Relaxed structures: Sr2ScNbO6

In Sr2ScNbO6, every Sr atom was replaced by Mg, Ca, Ba or Pb. Each began in the structure of Sr2ScNbO6, and the atoms and the lattice relaxed within its symmetry.

Mg2ScNbO6 (P4/mmm), unstable to distortion according to a learned potential, relaxed in PBEsol (VASP):
{"group": "P4/mmm", "cell": {"a": 3.941, "c": 8.001}, "sites": [["Mg", "2h", 0.5, 0.5, 0.313], ["Nb", "1a", 0, 0, 0], ["O", "2e", 0, 0.5, 0.5], ["O", "2f", 0, 0.5, 0], ["O", "2g", 0, 0, 0.2444], ["Sc", "1b", 0, 0, 0.5]]}

Ca2ScNbO6 (P4/mmm), held on the lattice of Sr2ScNbO6, relaxed in PBEsol (VASP):
{"group": "P4/mmm", "cell": {"a": 4.031, "c": 8.109}, "sites": [["Ca", "2h", 0.5, 0.5, 0.2904], ["Nb", "1a", 0, 0, 0], ["O", "2e", 0, 0.5, 0.5], ["O", "2f", 0, 0.5, 0], ["O", "2g", 0, 0, 0.2399], ["Sc", "1b", 0, 0, 0.5]]}
